Relaxed structures: Mg3CdZn4S8

In Mg3CdZn4S8, one Mg atom in 9 (site 1 of 3) was replaced by Li, Ag or Bi. All runs used one cell of 48 atoms, in which the atoms and the lattice relaxed.

Mg3CdZn4S8 (P3m1), relaxed in r2SCAN+D4:
{"group": "P3m1", "cell": {"a": 3.904, "c": 25.668}, "sites": [["Cd", "1b", "1/3", "2/3", 0.7494], ["Mg", "1a", 0, 0, 0], ["Mg", "1b", "1/3", "2/3", 0.1289], ["Mg", "1b", "1/3", "2/3", 0.3763], ["S", "1a", 0, 0, 0.095], ["S", "1a", 0, 0, 0.5907], ["S", "1b", "1/3", "2/3", 0.224], ["S", "1b", "1/3", "2/3", 0.4715], ["S", "1b", "1/3", "2/3", 0.8477], ["S", "1c", "2/3", "1/3", 0.3435], ["S", "1c", "2/3", "1/3", 0.7088], ["S", "1c", "2/3", "1/3", 0.9668], ["Zn", "1a", 0, 0, 0.5002], ["Zn", "1c", "2/3", "1/3", 0.253], ["Zn", "1c", "2/3", "1/3", 0.6185], ["Zn", "1c", "2/3", "1/3", 0.8761]]}

Mg3CdZn4S8 (P3m1), relaxed in HSE06:
{"group": "P3m1", "cell": {"a": 3.936, "c": 25.806}, "sites": [["Cd", "1c", "2/3", "1/3", 0.7494], ["Mg", "1a", 0, 0, 0.0002], ["Mg", "1c", "2/3", "1/3", 0.1284], ["Mg", "1c", "2/3", "1/3", 0.3757], ["S", "1a", 0, 0, 0.0951], ["S", "1a", 0, 0, 0.5908], ["S", "1b", "1/3", "2/3", 0.3435], ["S", "1b", "1/3", "2/3", 0.7098], ["S", "1b", "1/3", "2/3", 0.9675], ["S", "1c", "2/3", "1/3", 0.2235], ["S", "1c", "2/3", "1/3", 0.4708], ["S", "1c", "2/3", "1/3", 0.8478], ["Zn", "1a", 0, 0, 0.4998], ["Zn", "1b", "1/3", "2/3", 0.2527], ["Zn", "1b", "1/3", "2/3", 0.619], ["Zn", "1b", "1/3", "2/3", 0.8764]]}

Li substituting for Mg (site 1 of 3) in Mg3CdZn4S8 (P3m1), 1 in 9, relaxed in r2SCAN:
{"group": "P31m", "cell": {"a": 6.758, "c": 25.832}, "sites": [["Cd", "1a", 0, 0, 0.7503], ["Cd", "2b", "1/3", "2/3", 0.7503], ["Li", "1a", 0, 0, 0.1297], ["Mg", "1a", 0, 0, 0.3752], ["Mg", "2b", "1/3", "2/3", 0.1282], ["Mg", "2b", "1/3", "2/3", 0.3757], ["Mg", "3c", 0, 0.6672, 0.0018], ["S", "1a", 0, 0, 0.2238], ["S", "1a", 0, 0, 0.4711], ["S", "1a", 0, 0, 0.8473], ["S", "2b", "1/3", "2/3", 0.2244], ["S", "2b", "1/3", "2/3", 0.4714], ["S", "2b", "1/3", "2/3", 0.8473], ["S", "3c", 0, 0.3333, 0.7084], ["S", "3c", 0, 0.3336, 0.9664], ["S", "3c", 0, 0.334, 0.3435], ["S", "3c", 0, 0.6667, 0.5903], ["S", "3c", 0, 0.6703, 0.0951], ["Zn", "3c", 0, 0.3286, 0.2525], ["Zn", "3c", 0, 0.3334, 0.6182], ["Zn", "3c", 0, 0.3334, 0.8774], ["Zn", "3c", 0, 0.6669, 0.4995]]}

Li substituting for Mg (site 1 of 3) in Mg3CdZn4S8 (P3m1), 1 in 9, relaxed in PBEsol:
{"group": "P31m", "cell": {"a": 6.719, "c": 25.72}, "sites": [["Cd", "1a", 0, 0, 0.75], ["Cd", "2b", "1/3", "2/3", 0.75], ["Li", "1a", 0, 0, 0.1303], ["Mg", "1a", 0, 0, 0.3758], ["Mg", "2b", "1/3", "2/3", 0.1282], ["Mg", "2b", "1/3", "2/3", 0.3764], ["Mg", "3c", 0, 0.6672, 0.0014], ["S", "1a", 0, 0, 0.2239], ["S", "1a", 0, 0, 0.472], ["S", "1a", 0, 0, 0.8467], ["S", "2b", "1/3", "2/3", 0.2247], ["S", "2b", "1/3", "2/3", 0.4723], ["S", "2b", "1/3", "2/3", 0.8466], ["S", "3c", 0, 0.3333, 0.7086], ["S", "3c", 0, 0.3337, 0.9653], ["S", "3c", 0, 0.334, 0.3434], ["S", "3c", 0, 0.6667, 0.5909], ["S", "3c", 0, 0.6731, 0.095], ["Zn", "3c", 0, 0.3287, 0.2525], ["Zn", "3c", 0, 0.3334, 0.6185], ["Zn", "3c", 0, 0.3334, 0.8764], ["Zn", "3c", 0, 0.667, 0.5002]]}

Li substituting for Mg (site 1 of 3) in Mg3CdZn4S8 (P3m1), 1 in 9, relaxed in r2SCAN+D4:
{"group": "P31m", "cell": {"a": 6.732, "c": 25.745}, "sites": [["Cd", "1a", 0, 0, 0.7504], ["Cd", "2b", "1/3", "2/3", 0.7503], ["Li", "1a", 0, 0, 0.1298], ["Mg", "1a", 0, 0, 0.3752], ["Mg", "2b", "1/3", "2/3", 0.1283], ["Mg", "2b", "1/3", "2/3", 0.3757], ["Mg", "3c", 0, 0.6674, 0.0019], ["S", "1a", 0, 0, 0.2236], ["S", "1a", 0, 0, 0.4711], ["S", "1a", 0, 0, 0.8474], ["S", "2b", "1/3", "2/3", 0.2244], ["S", "2b", "1/3", "2/3", 0.4713], ["S", "2b", "1/3", "2/3", 0.8473], ["S", "3c", 0, 0.3333, 0.7083], ["S", "3c", 0, 0.3339, 0.9665], ["S", "3c", 0, 0.3339, 0.3435], ["S", "3c", 0, 0.6667, 0.5903], ["S", "3c", 0, 0.6711, 0.0953], ["Zn", "3c", 0, 0.3285, 0.2524], ["Zn", "3c", 0, 0.3333, 0.6181], ["Zn", "3c", 0, 0.3334, 0.8774], ["Zn", "3c", 0, 0.6669, 0.4994]]}

Li substituting for Mg (site 1 of 3) in Mg3CdZn4S8 (P3m1), 1 in 9, relaxed in HSE06:
{"group": "P31m", "cell": {"a": 6.789, "c": 25.892}, "sites": [["Cd", "1a", 0, 0, 0.7503], ["Cd", "2b", "1/3", "2/3", 0.7503], ["Li", "1a", 0, 0, 0.1296], ["Mg", "1a", 0, 0, 0.3749], ["Mg", "2b", "1/3", "2/3", 0.128], ["Mg", "2b", "1/3", "2/3", 0.3754], ["Mg", "3c", 0, 0.667, 0.0017], ["S", "1a", 0, 0, 0.2233], ["S", "1a", 0, 0, 0.4705], ["S", "1a", 0, 0, 0.8473], ["S", "2b", "1/3", "2/3", 0.2239], ["S", "2b", "1/3", "2/3", 0.4708], ["S", "2b", "1/3", "2/3", 0.8472], ["S", "3c", 0, 0.3333, 0.7092], ["S", "3c", 0, 0.3335, 0.967], ["S", "3c", 0, 0.3339, 0.3436], ["S", "3c", 0, 0.6667, 0.5904], ["S", "3c", 0, 0.6698, 0.0951], ["Zn", "3c", 0, 0.3285, 0.2524], ["Zn", "3c", 0, 0.3334, 0.6185], ["Zn", "3c", 0, 0.3334, 0.8775], ["Zn", "3c", 0, 0.6669, 0.4992]]}

Ag substituting for Mg (site 1 of 3) in Mg3CdZn4S8 (P3m1), 1 in 9, spin-polarized, relaxed in r2SCAN:
{"group": "P31m", "cell": {"a": 6.771, "c": 25.901}, "sites": [["Ag", "1a", 0, 0, 0.1298], ["Cd", "1a", 0, 0, 0.7493], ["Cd", "2b", "1/3", "2/3", 0.7495], ["Mg", "1a", 0, 0, 0.3761], ["Mg", "2b", "1/3", "2/3", 0.1304], ["Mg", "2b", "1/3", "2/3", 0.377], ["Mg", "3c", 0, 0.6662, 0.9993], ["S", "1a", 0, 0, 0.227], ["S", "1a", 0, 0, 0.4716], ["S", "1a", 0, 0, 0.8466], ["S", "2b", "1/3", "2/3", 0.2251], ["S", "2b", "1/3", "2/3", 0.4721], ["S", "2b", "1/3", "2/3", 0.8468], ["S", "3c", 0, 0.3328, 0.9653], ["S", "3c", 0, 0.3335, 0.7083], ["S", "3c", 0, 0.3346, 0.3446], ["S", "3c", 0, 0.6593, 0.0931], ["S", "3c", 0, 0.6668, 0.5907], ["Zn", "3c", 0, 0.3315, 0.2541], ["Zn", "3c", 0, 0.3331, 0.8758], ["Zn", "3c", 0, 0.3335, 0.6183], ["Zn", "3c", 0, 0.6671, 0.5002]]}

Ag substituting for Mg (site 1 of 3) in Mg3CdZn4S8 (P3m1), 1 in 9, spin-polarized, relaxed in PBEsol:
{"group": "P31m", "cell": {"a": 6.73, "c": 25.771}, "sites": [["Ag", "1a", 0, 0, 0.1291], ["Cd", "1a", 0, 0, 0.7491], ["Cd", "2b", "1/3", "2/3", 0.7493], ["Mg", "1a", 0, 0, 0.3768], ["Mg", "2b", "1/3", "2/3", 0.1309], ["Mg", "2b", "1/3", "2/3", 0.3773], ["Mg", "3c", 0, 0.6662, 0.9992], ["S", "1a", 0, 0, 0.2258], ["S", "1a", 0, 0, 0.4725], ["S", "1a", 0, 0, 0.846], ["S", "2b", "1/3", "2/3", 0.2258], ["S", "2b", "1/3", "2/3", 0.4729], ["S", "2b", "1/3", "2/3", 0.8462], ["S", "3c", 0, 0.3328, 0.9644], ["S", "3c", 0, 0.3335, 0.7085], ["S", "3c", 0, 0.334, 0.3443], ["S", "3c", 0, 0.6616, 0.0934], ["S", "3c", 0, 0.6668, 0.5911], ["Zn", "3c", 0, 0.3304, 0.2539], ["Zn", "3c", 0, 0.3331, 0.875], ["Zn", "3c", 0, 0.3334, 0.6186], ["Zn", "3c", 0, 0.667, 0.5007]]}

Ag substituting for Mg (site 1 of 3) in Mg3CdZn4S8 (P3m1), 1 in 9, spin-polarized, relaxed in r2SCAN+D4:
{"group": "P31m", "cell": {"a": 6.745, "c": 25.809}, "sites": [["Ag", "1a", 0, 0, 0.1299], ["Cd", "1a", 0, 0, 0.7493], ["Cd", "2b", "1/3", "2/3", 0.7495], ["Mg", "1a", 0, 0, 0.3761], ["Mg", "2b", "1/3", "2/3", 0.1304], ["Mg", "2b", "1/3", "2/3", 0.3771], ["Mg", "3c", 0, 0.6663, 0.9994], ["S", "1a", 0, 0, 0.227], ["S", "1a", 0, 0, 0.4716], ["S", "1a", 0, 0, 0.8466], ["S", "2b", "1/3", "2/3", 0.2251], ["S", "2b", "1/3", "2/3", 0.4722], ["S", "2b", "1/3", "2/3", 0.8468], ["S", "3c", 0, 0.3328, 0.9653], ["S", "3c", 0, 0.3335, 0.7082], ["S", "3c", 0, 0.3346, 0.3446], ["S", "3c", 0, 0.6592, 0.0932], ["S", "3c", 0, 0.6668, 0.5906], ["Zn", "3c", 0, 0.3318, 0.2541], ["Zn", "3c", 0, 0.3331, 0.8758], ["Zn", "3c", 0, 0.3335, 0.6182], ["Zn", "3c", 0, 0.6672, 0.5001]]}

Bi substituting for Mg (site 1 of 3) in Mg3CdZn4S8 (P3m1), 1 in 9, relaxed in r2SCAN:
48
Lattice="0.0126 6.8186 0.0099 -5.8988 -3.4203 0.0099 -0.0656 0.0379 25.987" pbc="T T T"
Mg -1.936 3.398 0.019
S -3.639 0.185 2.255
S -0.005 6.479 2.255
S -1.928 3.393 2.474
Mg -3.863 2.335 3.383
Mg -1.979 5.598 3.383
Bi -5.345 -1.46 3.468
S -2.043 -1.072 5.861
S -4.018 2.305 5.871
S -0.106 2.341 6.139
Zn -3.984 -2.246 6.677
Zn -2.094 1.165 6.695
Zn -0.082 4.651 6.695
S -3.972 -2.253 9.012
S -2.055 1.161 9.024
S -0.059 4.619 9.024
Mg -0.061 2.315 9.79
Mg -2.037 -1.097 9.875
Mg -3.992 2.312 9.885
S -2.031 -1.098 12.318
S -3.989 2.308 12.328
S -0.059 2.314 12.266
Zn -4.003 0.03 13.041
Zn -0.066 0.053 13.031
Zn -2.013 3.442 13.04
S -3.993 0.031 15.374
S -0.062 0.044 15.364
S -2.014 3.443 15.373
Zn -3.991 -2.242 16.077
Zn -2.027 1.172 16.083
Zn -0.054 4.589 16.083
S -3.984 -2.246 18.404
S -2.024 1.169 18.411
S -0.05 4.588 18.411
Cd -2.028 -1.101 19.441
Cd -0.05 2.309 19.419
Cd -3.985 2.306 19.451
S -5.935 -1.12 21.965
S -2.024 -1.099 21.976
S -3.985 2.302 21.986
Zn -2.003 1.185 22.687
Zn -3.961 4.567 22.73
Zn -0.054 4.562 22.687
S -1.984 1.205 25.016
S -0.061 4.536 25.016
S -3.954 4.563 25.076
Mg -3.943 0.049 25.812
Mg -5.938 3.39 25.822

Bi substituting for Mg (site 1 of 3) in Mg3CdZn4S8 (P3m1), 1 in 9, relaxed in PBEsol:
48
Lattice="0.0114 6.7762 0.0107 -5.8626 -3.398 0.0107 -0.0703 0.0406 25.8621" pbc="T T T"
Mg -1.923 3.376 0.028
S -3.61 0.192 2.233
S -0.009 6.428 2.233
S -1.869 3.345 2.484
Bi -5.305 -1.455 3.444
Mg -3.836 2.331 3.382
Mg -1.975 5.555 3.382
S -2.043 -1.058 5.848
S -4.006 2.298 5.859
S -0.117 2.333 6.099
Zn -3.973 -2.223 6.638
Zn -2.091 1.166 6.664
Zn -0.093 4.626 6.664
S -3.956 -2.233 8.96
S -2.049 1.16 8.977
S -0.067 4.593 8.977
Mg -2.033 -1.087 9.841
Mg -0.067 2.304 9.756
Mg -3.976 2.304 9.852
S -0.063 2.302 12.228
S -2.022 -1.089 12.282
S -3.968 2.296 12.292
Zn -3.982 0.032 12.993
Zn -0.068 0.055 12.983
Zn -2.004 3.423 12.992
S -3.971 0.033 15.314
S -0.063 0.044 15.303
S -2.004 3.423 15.313
Zn -3.968 -2.226 16.008
Zn -2.016 1.166 16.014
Zn -0.055 4.561 16.014
S -3.96 -2.231 18.32
S -2.012 1.164 18.328
S -0.052 4.559 18.328
Cd -2.016 -1.093 19.343
Cd -0.05 2.294 19.322
Cd -3.962 2.293 19.354
S -5.899 -1.111 21.845
S -2.014 -1.089 21.855
S -3.964 2.289 21.865
Zn -1.994 1.18 22.555
Zn -3.939 4.539 22.6
Zn -0.058 4.535 22.555
S -1.978 1.208 24.87
S -3.928 4.534 24.933
S -0.073 4.508 24.87
Mg -3.927 0.053 25.67
Mg -5.909 3.375 25.681

Bi substituting for Mg (site 1 of 3) in Mg3CdZn4S8 (P3m1), 1 in 9, relaxed in r2SCAN+D4:
48
Lattice="0.0139 6.7924 0.011 -5.8754 -3.4082 0.011 -0.0724 0.0418 25.897" pbc="T T T"
Mg -1.925 3.383 0.028
S -3.619 0.185 2.244
S -0.002 6.449 2.244
S -1.907 3.373 2.478
Mg -3.845 2.323 3.377
Mg -1.967 5.576 3.377
Bi -5.317 -1.459 3.457
S -2.042 -1.063 5.841
S -4.008 2.299 5.852
S -0.114 2.337 6.116
Zn -3.974 -2.234 6.653
Zn -2.093 1.164 6.673
Zn -0.088 4.637 6.673
S -3.96 -2.243 8.98
S -2.05 1.158 8.994
S -0.061 4.603 8.994
Mg -2.033 -1.092 9.844
Mg -0.064 2.308 9.757
Mg -3.979 2.305 9.855
S -0.062 2.307 12.222
S -2.027 -1.093 12.277
S -3.975 2.3 12.288
Zn -3.991 0.031 12.996
Zn -0.069 0.055 12.985
Zn -2.007 3.43 12.995
S -3.981 0.032 15.321
S -0.065 0.046 15.31
S -2.009 3.431 15.32
Zn -3.979 -2.232 16.019
Zn -2.022 1.169 16.026
Zn -0.056 4.574 16.026
S -3.972 -2.235 18.338
S -2.021 1.167 18.345
S -0.054 4.573 18.345
Cd -2.026 -1.094 19.376
Cd -3.974 2.3 19.387
Cd -0.054 2.303 19.353
S -5.917 -1.113 21.89
S -2.024 -1.091 21.902
S -3.976 2.297 21.912
Zn -2.002 1.185 22.607
Zn -0.06 4.548 22.607
Zn -3.95 4.552 22.654
S -1.983 1.206 24.93
S -0.069 4.521 24.93
S -3.941 4.547 24.994
Mg -3.934 0.052 25.721
Mg -5.92 3.38 25.732

Bi substituting for Mg (site 1 of 3) in Mg3CdZn4S8 (P3m1), 1 in 9, relaxed in HSE06:
48
Lattice="0.0143 6.8498 0.009 -5.9249 -3.4373 0.009 -0.0598 0.0345 26.0304" pbc="T T T"
Mg -1.948 3.415 0.027
S -3.663 0.186 2.268
S -0.009 6.515 2.268
S -1.936 3.409 2.485
Mg -3.882 2.352 3.378
Mg -1.994 5.622 3.378
Bi -5.377 -1.463 3.456
S -2.045 -1.083 5.856
S -4.026 2.311 5.865
S -0.094 2.345 6.129
Zn -3.992 -2.263 6.675
Zn -2.093 1.166 6.693
Zn -0.073 4.666 6.693
S -3.984 -2.267 9.025
S -2.056 1.163 9.036
S -0.051 4.635 9.036
Mg -0.055 2.322 9.791
Mg -2.04 -1.106 9.875
Mg -4.003 2.318 9.884
S -2.035 -1.107 12.32
S -4 2.315 12.329
S -0.054 2.322 12.269
Zn -0.062 0.051 13.041
Zn -2.017 3.455 13.049
Zn -4.016 0.027 13.05
S -4.006 0.028 15.399
S -0.058 0.041 15.39
S -2.018 3.456 15.399
Zn -4.006 -2.255 16.113
Zn -2.031 1.175 16.118
Zn -0.049 4.608 16.118
S -3.998 -2.259 18.457
S -2.028 1.172 18.464
S -0.045 4.606 18.464
Cd -2.034 -1.108 19.475
Cd -3.998 2.314 19.484
Cd -0.047 2.318 19.455
S -5.958 -1.127 22.003
S -2.03 -1.106 22.014
S -3.998 2.31 22.023
Zn -2.009 1.188 22.736
Zn -0.049 4.582 22.736
Zn -3.974 4.585 22.776
S -1.989 1.207 25.079
S -3.969 4.582 25.137
S -0.056 4.555 25.079
Mg -3.956 0.047 25.866
Mg -5.96 3.401 25.875
